Relaxed structures from a DFT study of interstitial Zn in MgF2 (P42/mnm)

They can include metastable forms and reference structures, such as a clean host or a free molecule. Learned potentials proposed many of the starting structures, and made any amorphous part.

A periodic cell (F52Mg26Zn, charge +2), relaxed in r2SCAN:
79
Lattice="9.2388 0 -3.0447 0 4.6194 -9.1341 4.6194 9.2388 0" pbc="T T T"
Mg 6.948 7.027 -10.656
F 10.188 8.407 -10.662
F 8.311 10.077 -10.655
Mg 11.55 11.462 -10.658
F 10.224 12.95 -10.732
F 8.279 5.542 -10.584
F 10.68 6.033 -9.197
F 12.481 12.468 -9.176
Zn 2.318 4.62 -9.135
Mg 5.02 4.563 -9.141
Mg 9.259 4.652 -9.102
F 6.052 6.129 -9.134
F 1.23 6.2 -9.139
F 3.252 7.801 -9.136
F 7.891 7.86 -9.136
Mg 4.63 9.245 -9.137
Mg 9.281 9.238 -9.116
F 6.012 10.682 -9.134
F 10.617 10.691 -9.109
F 8.033 12.284 -9.135
F 1.012 3.813 -7.773
F 3.629 5.429 -7.781
F 8.318 5.542 -7.622
Mg 6.984 6.995 -7.6
F 10.217 8.335 -7.618
F 5.582 8.388 -7.62
F 3.701 10.09 -7.6
F 8.343 10.075 -7.591
F 12.965 10.136 -7.621
Mg 6.947 11.372 -7.555
Mg 11.61 11.53 -7.597
F 5.616 3.73 -7.547
Mg 2.338 7.104 -7.546
F 3.206 3.216 -6.155
F 7.868 3.209 -6.083
Mg 4.625 4.612 -6.075
Mg 9.206 4.651 -6.1
F 10.619 6.03 -6.114
F 5.961 6.075 -6.138
F 7.879 7.839 -6.067
Mg 4.654 9.225 -6.073
Mg 9.295 9.216 -6.08
F 5.982 10.666 -6.057
F 10.633 10.656 -6.098
F 3.305 7.807 -6.049
Mg 2.321 2.315 -4.568
Mg 6.887 2.34 -4.585
F 0.928 3.724 -4.571
F 5.532 3.737 -4.565
F 10.159 3.793 -4.589
F 3.677 5.496 -4.596
F 8.282 5.53 -4.563
Mg 6.922 6.943 -4.593
Mg 11.514 6.874 -4.582
F 10.183 8.329 -4.555
F 8.332 10.143 -4.566
F 12.885 10.139 -4.634
Mg 2.337 6.924 -4.544
F 5.579 8.37 -4.541
F 3.28 3.198 -3.078
F 7.882 3.175 -3.073
Mg 4.605 4.643 -3.065
Mg 9.219 4.629 -3.065
F 5.955 6.061 -3.088
Mg 9.237 9.219 -3.076
Mg 4.629 9.259 -3.067
Mg 8.857 0.069 -3.039
F 1.435 1.41 -2.982
F 6.014 1.405 -3.005
F 10.61 6.008 -3.045
F 12.45 7.737 -3.047
F 3.295 7.798 -3.001
F 7.82 7.832 -2.988
Mg 2.314 2.491 -1.581
Mg 6.923 6.763 -1.59
F 5.559 3.779 -1.538
F 3.678 5.483 -1.518
F 3.628 0.812 -1.363
F 5.634 8.432 -1.355

A periodic cell (F52Mg26Zn), relaxed in r2SCAN:
79
Lattice="9.2388 0 -3.0447 0 4.6194 -9.1341 4.6194 9.2388 0" pbc="T T T"
Mg 6.953 6.973 -10.671
F 8.264 10.029 -10.734
Mg 11.564 11.526 -10.655
F 10.227 12.973 -10.722
F 8.301 5.524 -10.648
F 10.174 8.412 -10.624
Mg 4.812 4.592 -9.165
F 6.101 6.031 -9.159
F 10.646 6.026 -9.168
F 3.205 7.874 -9.159
F 8.194 12.067 -9.228
Mg 9.199 4.613 -9.124
F 7.847 7.852 -9.131
Mg 4.623 9.24 -9.142
Mg 9.213 9.28 -9.137
F 6.032 10.612 -9.15
F 10.639 10.64 -9.126
F 12.366 12.496 -9.095
Zn 2.328 4.621 -8.445
F 5.55 3.728 -7.571
F 8.338 5.553 -7.62
Mg 6.933 6.942 -7.596
Mg 11.536 6.931 -7.61
Mg 2.341 7.094 -7.575
F 5.543 8.349 -7.607
F 10.148 8.329 -7.622
F 3.716 10.13 -7.604
F 8.304 10.055 -7.563
F 12.966 10.166 -7.604
Mg 6.927 11.4 -7.582
Mg 11.542 11.531 -7.595
F 4.033 5.881 -7.491
F 5.223 12.663 -7.531
F 3.219 3.218 -6.105
F 7.831 3.226 -6.086
Mg 9.213 4.64 -6.107
Mg 4.652 4.653 -6.068
F 10.616 6.032 -6.117
F 7.851 7.835 -6.071
Mg 4.632 9.239 -6.069
Mg 9.257 9.207 -6.077
F 10.61 10.643 -6.097
F 6.12 5.985 -6.04
F 3.19 7.923 -6.023
F 6.051 10.581 -6.034
Mg 2.316 2.319 -4.559
Mg 6.9 2.318 -4.586
F 0.897 3.707 -4.575
F 5.516 3.712 -4.554
F 10.2 3.793 -4.645
F 3.702 5.536 -4.565
F 8.349 5.537 -4.555
Mg 11.513 6.892 -4.582
F 5.533 8.309 -4.563
F 10.14 8.312 -4.564
F 12.859 10.111 -4.643
F 8.343 10.158 -4.566
Mg 6.96 6.933 -4.548
F 3.232 3.223 -3.058
F 7.853 3.193 -3.088
Mg 9.264 4.576 -3.076
F 6.003 6.032 -3.053
F 12.394 7.815 -3.085
Mg 4.623 9.219 -3.057
Mg 9.247 9.251 -3.055
Mg 13.669 9.259 -3.088
F 1.41 1.387 -3.04
F 6.032 1.408 -3.048
Mg 4.614 4.633 -3.045
F 10.638 5.995 -3.035
F 3.217 7.819 -3.041
F 7.843 7.852 -3.027
F 3.756 0.933 -1.515
Mg 2.303 2.342 -1.545
F 5.531 3.718 -1.53
F 3.702 5.525 -1.524
Mg 6.95 6.883 -1.54
F 5.507 8.32 -1.505
F 1.07 1.735 -0.095

A periodic cell (F52Mg26Zn, charge +1, atomic moments summing to 0.7 μB), relaxed in r2SCAN:
79
Lattice="9.2388 0 -3.0447 0 4.6194 -9.1341 4.6194 9.2388 0" pbc="T T T"
Mg 6.95 6.992 -10.67
F 8.289 10.104 -10.685
Mg 11.551 11.489 -10.661
F 10.213 12.94 -10.739
F 8.302 5.531 -10.64
F 10.145 8.407 -10.65
Mg 4.903 4.587 -9.189
F 10.676 6.007 -9.219
F 1.191 6.209 -9.171
F 3.211 7.858 -9.154
F 8.058 12.25 -9.171
Mg 9.196 4.63 -9.109
F 6.105 6.059 -9.145
F 7.856 7.863 -9.137
Mg 4.623 9.239 -9.144
Mg 9.234 9.258 -9.132
F 6.027 10.626 -9.148
F 10.625 10.651 -9.123
F 12.403 12.479 -9.133
Zn 2.323 4.62 -8.456
F 5.56 3.722 -7.585
F 8.345 5.559 -7.61
F 3.885 5.726 -7.589
Mg 6.962 6.969 -7.597
Mg 2.341 7.162 -7.558
F 5.541 8.349 -7.609
F 10.162 8.308 -7.627
F 3.718 10.116 -7.595
F 8.339 10.069 -7.579
F 12.967 10.156 -7.603
Mg 6.913 11.324 -7.56
Mg 11.565 11.527 -7.6
F 5.358 12.776 -7.591
F 3.187 3.24 -6.167
F 7.825 3.232 -6.091
Mg 4.665 4.628 -6.067
Mg 9.219 4.623 -6.095
F 6.056 6.024 -6.085
F 10.626 6.008 -6.111
F 7.854 7.851 -6.071
Mg 4.637 9.228 -6.058
Mg 9.28 9.205 -6.076
F 10.618 10.646 -6.102
F 3.224 7.886 -6.017
F 6.029 10.592 -6.022
Mg 2.32 2.326 -4.56
Mg 6.892 2.325 -4.585
F 0.905 3.711 -4.582
F 5.512 3.71 -4.554
F 10.161 3.744 -4.599
F 3.697 5.515 -4.586
F 8.324 5.54 -4.57
Mg 2.309 6.911 -4.553
Mg 6.943 6.938 -4.568
Mg 11.511 6.882 -4.581
F 10.15 8.314 -4.555
F 12.871 10.139 -4.646
F 8.35 10.173 -4.575
F 5.538 8.316 -4.549
F 3.24 3.218 -3.058
F 7.856 3.199 -3.08
Mg 9.222 4.619 -3.072
F 5.992 6.039 -3.062
F 12.409 7.778 -3.066
Mg 4.632 9.225 -3.052
Mg 9.228 9.25 -3.06
Mg 13.588 9.266 -3.096
F 1.424 1.389 -3.032
F 6.027 1.403 -3.031
Mg 4.609 4.638 -3.045
F 10.631 5.984 -3.045
F 3.236 7.81 -3.026
F 7.824 7.857 -3.027
Mg 2.314 2.36 -1.557
Mg 6.919 6.885 -1.558
F 5.533 3.728 -1.532
F 3.7 5.518 -1.52
F 3.714 0.88 -1.439
F 5.543 8.373 -1.434

A periodic cell (F52Mg26Zn, charge +2), relaxed in r2SCAN:
79
Lattice="9.2388 0 -3.0447 0 4.6194 -9.1341 4.6194 9.2388 0" pbc="T T T"
F 8.273 10.131 -10.694
Mg 11.532 11.578 -10.689
F 10.165 12.964 -10.655
F 8.34 5.465 -10.605
Mg 6.969 6.871 -10.647
F 10.144 8.338 -10.595
Mg 9.267 4.439 -9.194
Mg 4.6 9.268 -9.166
Mg 9.224 9.386 -9.18
F 6.008 10.654 -9.16
F 10.626 10.698 -9.158
Mg 4.603 4.6 -9.136
F 1.411 6.008 -9.109
F 5.991 6.031 -9.143
F 10.56 6.019 -9.109
F 3.267 7.813 -9.112
F 7.882 12.407 -9.14
F 12.509 12.36 -9.128
Mg 4.635 13.843 -9.126
F 8.034 7.701 -8.955
F 3.695 10.203 -7.682
F 5.604 3.738 -7.639
F 8.273 5.421 -7.588
F 3.721 5.506 -7.553
Mg 2.297 6.916 -7.618
Mg 6.716 6.906 -7.605
Zn 9.597 6.852 -7.612
F 5.56 8.426 -7.602
F 10.288 8.589 -7.596
F 8.292 10.111 -7.606
F 12.934 10.085 -7.599
Mg 6.942 11.531 -7.639
Mg 11.55 11.523 -7.613
F 5.581 12.921 -7.648
F 7.987 7.707 -6.207
F 3.289 7.914 -6.231
Mg 4.609 9.42 -6.176
F 3.281 3.145 -6.109
F 7.891 3.123 -6.092
Mg 4.676 4.491 -6.106
F 10.538 6.022 -6.093
F 6.033 10.687 -6.06
F 10.621 10.715 -6.061
Mg 9.29 4.419 -6.005
F 5.951 6.053 -6.033
Mg 9.239 9.382 -6.037
Mg 2.367 2.343 -4.55
F 0.955 3.728 -4.564
F 5.615 3.699 -4.557
F 3.751 5.355 -4.561
F 8.335 5.434 -4.592
Mg 7.019 6.862 -4.559
Mg 11.532 6.919 -4.552
Mg 3.638 7.179 -4.568
F 5.364 8.204 -4.593
F 10.133 8.334 -4.609
F 8.35 0.94 -4.509
Mg 6.962 2.297 -4.527
F 10.216 3.67 -4.498
F 8.282 10.113 -4.535
F 1.411 1.462 -3.057
F 10.607 6.027 -3.053
F 5.96 6.051 -3.086
F 7.842 7.821 -3.086
F 12.46 7.846 -3.064
F 6.016 1.4 -3.032
F 3.289 3.169 -3.013
F 7.878 3.183 -2.996
Mg 4.707 4.505 -3.001
Mg 9.261 4.587 -3.021
Mg 9.255 9.224 -3.032
Mg 4.661 9.376 -2.958
F 3.294 7.905 -2.904
F 3.693 5.499 -1.585
F 3.698 0.86 -1.517
Mg 2.365 2.277 -1.489
F 5.63 3.71 -1.457
Mg 6.912 6.949 -1.539
F 5.58 8.386 -1.532

A periodic cell (F52Mg26Zn, charge +2), relaxed in r2SCAN:
79
Lattice="9.2388 0 -3.0447 0 4.6194 -9.1341 4.6194 9.2388 0" pbc="T T T"
F 8.398 5.522 -10.692
F 10.143 12.943 -10.674
Mg 6.98 6.863 -10.622
F 10.117 8.302 -10.647
F 8.305 10.147 -10.584
Mg 11.584 11.578 -10.622
F 1.457 6.096 -9.158
Mg 0.2 4.63 -9.071
Mg 4.653 4.59 -9.103
Mg 9.274 4.632 -9.133
F 6.054 5.967 -9.146
F 10.681 6.029 -9.143
F 7.838 7.838 -9.118
F 3.224 7.953 -9.147
Mg 4.765 9.197 -9.115
Mg 9.264 9.224 -9.105
F 6.07 10.634 -9.106
F 10.689 10.607 -9.118
F 7.822 12.507 -9.135
F 12.47 12.478 -9.122
F 8.309 5.532 -7.661
F 3.767 10.197 -7.662
F 5.518 3.637 -7.566
F 0.952 3.695 -7.573
F 3.749 5.578 -7.628
Mg 6.906 6.899 -7.619
Mg 2.352 6.982 -7.603
F 5.533 8.293 -7.587
F 8.376 10.201 -7.613
F 13.024 10.178 -7.579
Mg 11.576 11.518 -7.626
Mg 6.967 11.563 -7.597
F 10.14 8.341 -7.547
Mg 9.13 4.625 -6.175
F 10.592 5.993 -6.222
F 7.83 3.198 -6.086
F 3.22 3.263 -6.077
Mg 4.592 4.658 -6.097
F 6.061 5.951 -6.082
F 7.796 7.808 -6.106
F 3.216 7.91 -6.087
Mg 9.076 9.232 -6.108
Mg 4.639 9.278 -6.111
F 6.079 10.63 -6.074
F 10.764 10.419 -5.926
F 8.444 0.972 -4.574
Mg 2.327 2.372 -4.571
Mg 6.931 2.442 -4.566
F 0.885 3.701 -4.55
F 5.501 3.684 -4.595
F 10.314 3.953 -4.557
F 8.372 5.508 -4.552
Mg 6.931 6.899 -4.579
Mg 2.334 6.975 -4.594
F 9.907 8.162 -4.551
F 5.564 8.308 -4.619
Zn 11.646 8.866 -4.596
F 3.753 5.588 -4.527
Mg 11.302 5.706 -4.538
F 8.349 10.195 -4.536
F 6.15 1.188 -3.191
Mg 4.716 4.608 -3.072
F 12.465 7.933 -3.076
Mg 4.83 9.256 -3.124
F 1.48 1.464 -3.006
F 7.825 3.19 -3.038
F 3.221 3.318 -3.026
F 6.093 5.974 -3.042
F 3.254 7.944 -3.047
F 7.761 7.853 -3.026
Mg 9.113 9.223 -2.986
Mg 9.125 4.61 -2.931
F 10.568 5.985 -2.87
F 5.566 3.61 -1.563
F 3.774 0.965 -1.489
Mg 2.408 2.342 -1.507
F 3.883 5.508 -1.516
Mg 6.929 6.92 -1.493
F 5.545 8.345 -1.524

A periodic cell (F52Mg26Zn, charge +1, atomic moments summing to 0.7 μB), relaxed in r2SCAN:
79
Lattice="9.2388 0 -3.0447 0 4.6194 -9.1341 4.6194 9.2388 0" pbc="T T T"
Mg 6.904 6.959 -10.654
F 10.137 8.308 -10.654
F 8.41 10.145 -10.684
F 8.304 5.597 -10.577
Mg 11.456 11.553 -10.636
F 10.048 12.936 -10.649
F 12.424 12.457 -9.165
Mg 9.225 4.601 -9.127
Mg 4.593 4.661 -9.134
F 10.636 5.994 -9.143
F 1.383 6.107 -9.138
F 5.972 6.07 -9.14
F 3.196 7.791 -9.135
F 7.79 7.875 -9.126
Mg 4.666 8.982 -9.098
Mg 9.241 9.214 -9.126
F 6.254 10.389 -9.112
F 10.636 10.611 -9.129
F 7.816 12.478 -9.128
F 3.736 10.174 -7.704
F 5.462 12.952 -7.711
F 5.496 3.719 -7.632
F 3.691 5.546 -7.61
F 8.3 5.511 -7.633
Mg 2.3 6.934 -7.591
Mg 6.94 6.908 -7.602
Mg 11.538 6.939 -7.63
F 10.134 8.319 -7.6
F 8.376 10.194 -7.616
F 12.923 10.171 -7.633
Mg 6.985 11.567 -7.589
Mg 11.513 11.561 -7.617
F 5.502 8.259 -7.535
F 10.564 6.009 -6.164
F 7.791 3.234 -6.101
F 3.183 3.273 -6.085
Mg 4.608 4.641 -6.102
Mg 9.183 4.604 -6.109
F 6.028 6 -6.086
F 3.186 7.881 -6.094
F 7.818 7.853 -6.1
Mg 4.601 9.265 -6.087
Mg 9.202 9.268 -6.104
F 10.621 10.643 -6.094
F 6.004 10.661 -6.125
F 8.305 0.961 -4.616
Mg 2.282 2.328 -4.579
Mg 6.878 2.339 -4.588
F 0.868 3.692 -4.579
F 5.51 3.736 -4.577
F 10.136 3.72 -4.602
F 8.32 5.537 -4.557
F 3.715 5.572 -4.575
Mg 6.904 6.941 -4.586
Mg 11.307 6.916 -4.632
F 5.488 8.33 -4.57
F 10.056 8.36 -4.585
F 8.31 10.201 -4.587
F 1.371 1.419 -3.071
F 3.206 3.233 -3.071
F 7.841 3.194 -3.055
Mg 4.599 4.63 -3.083
Mg 9.248 4.576 -3.063
F 7.85 7.878 -3.114
Mg 4.58 9.272 -3.083
Mg 9.212 9.303 -3.059
Mg 9.156 0.303 -3.017
F 6.028 1.406 -3.044
F 10.616 6.015 -3.047
F 6.01 6.058 -2.986
F 3.193 7.821 -2.984
F 12.193 8.067 -3.021
Mg 2.291 2.328 -1.562
F 5.492 3.697 -1.578
Mg 7.137 6.953 -1.586
F 3.681 0.935 -1.532
F 3.553 5.428 -1.539
F 5.638 8.48 -1.545
Zn 4.613 6.955 -0.499

A periodic cell (F52Mg26Zn, charge +1, atomic moments summing to 0.6 μB), relaxed in r2SCAN:
79
Lattice="9.2388 0 -3.0447 0 4.6194 -9.1341 4.6194 9.2388 0" pbc="T T T"
F 8.554 5.408 -10.665
Zn 6.664 5.969 -10.658
F 10.117 8.326 -10.668
Mg 7.086 8.534 -10.67
F 8.309 10.061 -10.671
Mg 11.615 11.621 -10.656
F 10.235 13.106 -10.661
F 1.444 5.968 -9.166
F 6.106 10.435 -9.233
F 10.678 10.7 -9.187
F 7.805 12.376 -9.171
Mg 4.495 4.548 -9.059
Mg 9.35 4.554 -9.124
F 10.66 6.004 -9.113
F 3.117 7.856 -9.119
Mg 4.461 9.259 -9.091
Mg 9.42 9.267 -9.06
F 12.462 12.518 -9.125
F 7.867 8.043 -8.99
F 5.887 5.855 -8.809
F 8.38 5.561 -7.656
F 5.563 12.816 -7.666
F 5.438 3.597 -7.596
F 3.612 5.459 -7.567
Mg 2.275 6.891 -7.607
Mg 6.937 6.934 -7.588
F 5.469 8.304 -7.64
F 10.194 8.326 -7.57
F 3.727 10.208 -7.581
F 8.423 10.188 -7.615
F 12.965 10.165 -7.64
Mg 6.956 11.459 -7.604
Mg 11.564 11.567 -7.615
F 3.184 3.19 -6.077
F 7.821 3.269 -6.114
Mg 4.61 4.579 -6.089
Mg 9.245 4.64 -6.13
F 6.038 5.961 -6.068
F 10.686 5.99 -6.111
F 3.173 7.868 -6.117
F 7.802 7.852 -6.088
Mg 4.623 9.196 -6.083
Mg 9.241 9.235 -6.082
F 6.025 10.569 -6.112
F 10.678 10.609 -6.12
F 8.375 0.949 -4.563
Mg 2.276 2.258 -4.584
Mg 6.937 2.332 -4.611
F 0.904 3.654 -4.556
F 10.196 3.701 -4.64
F 3.721 5.572 -4.605
F 8.424 5.593 -4.588
Mg 2.322 6.936 -4.573
Mg 6.926 6.875 -4.582
Mg 11.524 6.981 -4.593
F 10.048 8.232 -4.587
F 8.239 10.084 -4.61
F 5.481 3.697 -4.541
F 5.493 8.249 -4.544
F 5.903 1.232 -3.382
F 7.875 3.421 -3.211
Mg 9.421 4.648 -3.151
F 3.165 3.188 -3.081
Mg 4.449 4.638 -3.088
F 3.2 7.869 -3.051
F 12.448 7.898 -3.071
Mg 9.113 9.177 -3.117
Mg 4.586 9.253 -3.065
F 1.413 1.334 -3.049
F 6.099 5.82 -2.964
F 10.687 6.076 -3.005
F 7.8 7.767 -3.029
F 5.494 8.271 -1.573
F 3.711 0.864 -1.524
Mg 2.311 2.274 -1.547
F 5.234 3.747 -1.523
F 3.664 5.603 -1.516
Mg 6.881 6.956 -1.535
Mg 4.695 9.195 -0.051

A periodic cell (F52Mg26Zn), relaxed in r2SCAN:
79
Lattice="9.2388 0 -3.0447 0 4.6194 -9.1341 4.6194 9.2388 0" pbc="T T T"
Mg 6.942 6.983 -10.664
F 8.288 10.034 -10.732
F 10.213 12.965 -10.689
F 8.268 5.521 -10.604
F 10.209 8.438 -10.587
Mg 11.547 11.505 -10.649
Zn 2.322 4.63 -9.184
F 10.662 5.999 -9.174
Mg 4.863 4.613 -9.119
Mg 9.23 4.612 -9.125
F 6.11 6.064 -9.119
F 1 6.441 -9.132
F 3.209 7.869 -9.136
F 7.858 7.871 -9.137
Mg 4.626 9.241 -9.134
Mg 9.215 9.304 -9.117
F 6.032 10.617 -9.131
F 10.652 10.651 -9.103
F 8.239 11.988 -9.115
F 12.428 12.467 -9.123
F 8.349 5.552 -7.621
F 3.891 5.689 -7.56
Mg 11.54 6.935 -7.631
Mg 2.31 7.017 -7.594
Mg 6.974 6.971 -7.59
F 5.551 8.344 -7.609
F 10.154 8.332 -7.626
F 3.724 10.14 -7.607
F 12.978 10.156 -7.615
Mg 6.947 11.47 -7.59
Mg 11.581 11.537 -7.596
F 5.386 12.832 -7.591
F 5.612 3.741 -7.548
F 8.276 10.036 -7.527
F 3.214 3.247 -6.119
F 7.862 3.227 -6.086
Mg 4.647 4.649 -6.068
Mg 9.227 4.651 -6.105
F 6.08 6.024 -6.066
F 10.627 6.037 -6.123
F 7.88 7.822 -6.051
F 3.228 7.867 -6.067
Mg 4.638 9.233 -6.085
Mg 9.276 9.212 -6.074
F 6.027 10.627 -6.061
F 10.633 10.646 -6.101
Mg 2.321 2.315 -4.571
Mg 6.92 2.333 -4.592
F 0.902 3.702 -4.569
F 5.521 3.712 -4.56
F 10.213 3.805 -4.644
F 3.714 5.55 -4.569
F 8.347 5.529 -4.551
Mg 11.529 6.898 -4.586
F 5.553 8.323 -4.571
F 10.154 8.313 -4.559
F 12.888 10.131 -4.647
F 8.357 10.164 -4.57
Mg 6.963 6.931 -4.546
Mg 8.99 0.046 -3.054
F 6.1 1.381 -3.069
F 7.847 3.21 -3.077
F 3.215 3.264 -3.089
Mg 4.616 4.641 -3.052
Mg 9.284 4.558 -3.062
F 6.026 6.009 -3.065
F 3.189 7.838 -3.066
F 12.383 7.814 -3.052
Mg 4.619 9.216 -3.067
Mg 9.276 9.255 -3.057
F 1.431 1.379 -3.022
F 10.635 6 -3.043
F 7.843 7.864 -3.002
F 3.925 1.109 -1.597
Mg 2.326 2.393 -1.555
F 5.37 8.188 -1.555
F 5.528 3.727 -1.533
F 3.705 5.524 -1.522
Mg 6.957 6.839 -1.535

A periodic cell (F52Mg26Zn, charge +2), relaxed in r2SCAN:
79
Lattice="9.2388 0 -3.0447 0 4.6194 -9.1341 4.6194 9.2388 0" pbc="T T T"
F 8.533 5.533 -10.662
Zn 6.683 5.731 -10.659
F 10.14 8.311 -10.672
Mg 6.974 8.894 -10.673
F 8.412 10.173 -10.673
Mg 11.615 11.563 -10.657
F 10.244 13.125 -10.664
F 6.162 10.353 -9.331
F 7.794 7.958 -9.201
F 10.68 10.688 -9.169
F 12.43 12.566 -9.166
Mg 9.364 4.549 -9.122
F 1.454 5.937 -9.143
F 10.677 5.982 -9.116
F 3.104 7.826 -9.137
Mg 4.456 9.191 -9.099
Mg 9.419 9.225 -9.09
F 7.786 12.406 -9.136
Mg 4.479 4.582 -9.048
F 5.911 5.974 -8.974
F 8.37 5.571 -7.686
F 8.388 10.128 -7.657
F 5.529 12.813 -7.669
F 5.467 3.657 -7.623
F 3.665 5.506 -7.559
Mg 2.286 6.893 -7.597
Mg 6.966 6.967 -7.613
F 5.494 8.301 -7.648
F 10.164 8.29 -7.584
F 3.759 10.194 -7.6
F 12.967 10.185 -7.65
Mg 6.957 11.453 -7.593
Mg 11.564 11.584 -7.617
F 3.185 3.203 -6.089
F 7.81 3.283 -6.106
Mg 4.622 4.588 -6.078
Mg 9.234 4.647 -6.128
F 6.054 5.971 -6.114
F 10.68 5.985 -6.086
F 7.831 7.847 -6.089
F 3.172 7.868 -6.107
Mg 4.627 9.185 -6.077
Mg 9.262 9.24 -6.097
F 6.032 10.56 -6.115
F 10.674 10.637 -6.098
Mg 2.264 2.256 -4.587
Mg 6.95 2.37 -4.593
F 10.138 3.653 -4.631
F 8.38 5.537 -4.552
F 3.748 5.572 -4.577
Mg 2.328 6.922 -4.564
Mg 6.925 6.867 -4.607
Mg 11.537 6.972 -4.58
F 10.094 8.297 -4.559
F 8.284 10.131 -4.629
F 8.352 0.965 -4.532
F 0.886 3.645 -4.549
F 5.496 3.708 -4.524
F 5.482 8.222 -4.534
F 5.919 1.361 -3.214
F 3.139 3.167 -3.069
Mg 4.433 4.582 -3.071
Mg 9.411 4.606 -3.128
F 7.793 7.79 -3.074
Mg 9.095 9.213 -3.138
Mg 4.556 9.262 -3.071
F 6.035 10.541 -3.055
F 7.798 3.341 -3.007
F 10.696 6.05 -3.023
F 3.184 7.872 -3.042
F 12.419 7.936 -3.036
F 6.155 5.734 -2.863
F 5.46 8.273 -1.573
F 3.707 0.851 -1.525
Mg 2.276 2.25 -1.547
F 5.268 3.542 -1.522
F 3.706 5.567 -1.507
Mg 6.913 7.056 -1.542
Mg 4.691 9.199 -0.047
